Computed properties of Sn2Ge3Pb3 (Pm)

Sn2Ge3Pb3 was modelled from Sn2Ge3Si3 (Pm; itself made from Si by substitution) by replacing Si by Pb.

Method
PBE: plane-wave DFT (VASP), gave the structure
SevenNet-0: machine-learned potential, relaxed for itself

Computing times, on virtual CPUs of a shared server
Method | k-points | One run
PBE (VASP) | 6×8×4 | 3.8 min on 4 CPUs
SevenNet-0 | n/a | under 1 s on 1 CPU
One run is the wall time to compute the 8-atom cell from scratch, at fixed geometry with those k-points, plus any analysis of its bands, orbitals and charges, which differs between methods.

The density of states is a broadened average over interpolated bands, and can be 20% or more from the value at the Fermi level itself.

Properties
Formation energy (eV/atom): PBE gives 0.188, SevenNet-0 gives 0.197
Volume per atom (Å³): PBE gives 34.22, SevenNet-0 gives 34.66
Bulk modulus (GPa): SevenNet-0 gives 37
Density of states at E_F (states/eV per atom): PBE gives 0.18

It has no band gap in PBE, and the states at the Fermi level are mainly Ge p, Pb p and Sn p.

Stability
At 0 K, SevenNet-0 finds no imaginary vibration in a supercell of 32 atoms. In PBE it is unstable against its elements.

Structure
The crystal is monoclinic (Pm). Its primitive cell in fractional coordinates:
a, b, c = 6.512, 4.563, 9.212 Å; α, β, γ = 90°, 89.96°, 90°
Pb 0.9919 0.5 0.7533
Pb 0.4932 0 0.5113
Pb 0.0274 0.5 0.2471
Ge 0.2604 0.5 0.9923
Ge 0.7442 0 0.7555
Ge 0.245 0.5 0.5073
Sn 0.4931 0 0.9883
Sn 0.7447 0 0.2448